Trigonal RbFeSnO4 from first principles

The starting structure is that of KAlSiO4 (P31c), with Al replaced by Fe, Si replaced by Sn, and K replaced by Rb.

VASP relaxed the atoms and the lattice in PBE+U, with PBE PAW potentials (O, Fe_pv, Rb_sv, Sn_d), a 520 eV cutoff, Gaussian smearing of 0.05 eV, U = 5.3 eV on Fe d and 4×2×2 k-points along the computed cell's own vectors. r2SCAN was run once at that geometry, with no U, from the same starting spins. The spins are collinear and spin–orbit coupling is left out, so no moment has an orbital part. An atom's moment is the part within a sphere round it, so the atoms' moments needn't add up to the cell's. In a test, such moments on V to Ni lay typically 0.2 to 0.4 μB from measured ordered moments. In a test, a search of spin orders like the one below ended with antiparallel spins for three in four known antiferromagnets, and with parallel ones for seven in eight ferromagnets.

Computing times, on virtual CPUs of a shared server
Method | k-points | Work | Runs | Total CPU time
PBE+U (VASP) | 4×2×2 | 1 cell of 28 atoms, relaxed | 8 | 4 h
r2SCAN (VASP) | 4×2×2 | 1 cell of 28 atoms, fixed geometry | 1 | 91 min
A total includes any relaxation, mostly from another method's geometry, and further runs for band edges, spin states, other properties or references, whose cells and meshes can differ.

A machine-learned potential finds that the relaxed structure, once disturbed, distorts and gains about 9 meV per atom or more. The PBE+U formation energy is against the pure elements, each relaxed by the same method but with no U on Fe. It includes the fitted corrections of Wang et al. (2021) that the Materials Project uses: −0.687 eV for each O and −2.256 eV for each Fe. In a test on known compounds, such values lay typically 0.05 eV per atom from measured enthalpies, and over 0.18 in one case of ten. It doesn't show whether the crystal is stable against other compounds.

Net spin moment of the 28-atom cell: PBE+U gives 0.00 μB, r2SCAN gives 0.00 μB
Formation energy: PBE+U gives −1.839 eV/atom
Volume: PBE+U gives 20.13 Å³ per atom

In PBE+U the state given has antiparallel spins that cancel, and a gap at the computed k-points. Its spins started with sizes of 5 μB on Fe. The cell was doubled to hold this order. The crystal was first relaxed from a start with parallel spins, and two other patterns of signs were then tried at that geometry. The lower lay 13 meV per atom of Fe below the first state, so it was relaxed in its turn and is the one given. The first had parallel spins, with a net moment of 20.00 μB for this cell. An order that wasn't tried may lie lower. The relaxation kept the symmetry of the atoms and their starting spins. Any distortions of under 0.02 Å were then averaged out.

The crystal is trigonal (P31c). Its 28-atom cell in JSON:
{"lattice_angstrom": [[-5.736, 0.0, 0.0], [0.0, 0.0, -9.8919], [0.0, -9.935, 0.0]], "species": ["O", "O", "O", "O", "O", "O", "O", "O", "O", "O", "O", "O", "O", "O", "O", "O", "Fe", "Fe", "Fe", "Fe", "Rb", "Rb", "Rb", "Rb", "Sn", "Sn", "Sn", "Sn"], "fractional": [[0.5, 0.2502, 0.8333], [0.0, 0.7502, 0.6667], [0.8148, 0.4954, 0.8241], [0.8565, 0.4954, 0.4954], [0.3287, 0.4954, 0.6806], [0.8287, 0.9954, 0.8194], [0.3565, 0.9954, 0.0046], [0.3148, 0.9954, 0.6759], [0.0, 0.2502, 0.3333], [0.5, 0.7502, 0.1667], [0.3148, 0.4954, 0.3241], [0.3565, 0.4954, 0.9954], [0.8287, 0.4954, 0.1806], [0.3287, 0.9954, 0.3194], [0.8565, 0.9954, 0.5046], [0.8148, 0.9954, 0.1759], [0.0, 0.9388, 0.6667], [0.5, 0.4388, 0.8333], [0.5, 0.9388, 0.1667], [0.0, 0.4388, 0.3333], [0.0, 0.2619, 0.0], [0.0, 0.7619, 0.0], [0.5, 0.2619, 0.5], [0.5, 0.7619, 0.5], [0.5, 0.052, 0.8333], [0.0, 0.552, 0.6667], [0.0, 0.052, 0.3333], [0.5, 0.552, 0.1667]]}

Spin moments in μB, in the same order of atoms:
PBE+U: −0.11 0.11 −0.10 0.11 −0.11 0.11 −0.11 0.10 0.11 −0.11 0.10 −0.11 0.11 −0.11 0.11 −0.10 4.22 −4.22 −4.22 4.22 0.00 0.00 0.00 0.00 −0.01 0.01 0.01 −0.01
r2SCAN: −0.15 0.15 −0.14 0.15 −0.15 0.15 −0.15 0.14 0.15 −0.15 0.14 −0.15 0.15 −0.15 0.15 −0.14 4.01 −4.01 −4.01 4.01 0.00 0.00 0.00 0.00 −0.01 0.01 0.01 −0.01